Cubic Ba4MoMn3O12 from first principles

The starting structure is that of Sr4MoFe3O12 (Im-3m), with Fe replaced by Mn, and Sr replaced by Ba.

Method
VASP relaxed the atoms and the lattice in PBE+U, with PBE PAW potentials (O, Mn_pv, Mo_pv, Ba_sv_GW), a 520 eV cutoff, Gaussian smearing of 0.05 eV, U = 3.9 eV on Mn d, U = 4.38 eV on Mo d and 4×4×4 k-points along the computed cell's own vectors. r2SCAN was run once at that geometry, with no U, from the same starting spins. The spins are collinear and spin–orbit coupling is left out, so no moment has an orbital part. An atom's moment is the part within a sphere round it, so the atoms' moments needn't add up to the cell's. In a test, such moments on V to Ni lay typically 0.2 to 0.4 μB from measured ordered moments. In a test, a search of spin orders like the one below ended with antiparallel spins for three in four known antiferromagnets, and with parallel ones for seven in eight ferromagnets.

Computing times, on virtual CPUs of a shared server
Method | k-points | Work | Runs | Total CPU time
PBE+U (VASP) | 4×4×4 | 1 cell of 20 atoms, relaxed | 4 | 1.8 h
r2SCAN (VASP) | 4×4×4 | 1 cell of 20 atoms, fixed geometry | 1 | 25 min
A total includes any relaxation, mostly from another method's geometry, and further runs for band edges, spin states, other properties or references, whose cells and meshes can differ.

In a metal, r2SCAN tends to overstate moments. The PBE+U formation energy is against the pure elements, each relaxed by the same method but with no U on Mn or Mo. It includes the fitted corrections of Wang et al. (2021) that the Materials Project uses: −0.687 eV for each O, −1.668 eV for each Mn and −3.202 eV for each Mo. In a test on known compounds, such values lay typically 0.05 eV per atom from measured enthalpies, and over 0.18 in one case of ten. It doesn't show whether the crystal is stable against other compounds.

Results
Net spin moment of the 20-atom cell: PBE+U gives 11.00 μB, r2SCAN gives 11.00 μB
Formation energy: PBE+U gives −2.552 eV/atom
Volume: PBE+U gives 13.24 Å³ per atom

In PBE+U the state given has parallel spins, and no gap or one of under 0.1 eV. Its spins started with sizes of 5 μB on Mn and 1 μB on Mo. The crystal was first relaxed from a start with parallel spins, and one other pattern of signs was then tried at that geometry. The first state is the one given. The other had antiparallel spins that don't cancel, with a net moment of 3.47 μB for this cell, and lay 95 meV per atom of Mn above it. An order that wasn't tried may lie lower. The relaxation kept the symmetry of the atoms and their starting spins. Any distortions of under 0.02 Å were then averaged out.

Structure
The crystal is cubic, Im-3m (No. 229), with a = 8.090 Å. These and the sites are of the conventional cell, and the computed one has 20 atoms.

Element | Site | Position | Spin moment in PBE+U (μB) | Spin moment in r2SCAN (μB)
O | 12e | 0, 0, 0.2387 | −0.04 | −0.02
O | 12d | 0, 1/4, 1/2 | −0.09 | 0.01
Mn | 6b | 0, 0, 1/2 | 3.82 | 3.55
Mo | 2a | 0, 0, 0 | 0.08 | 0.06
Ba | 8c | 1/4, 1/4, 1/4 | 0.00 | 0.00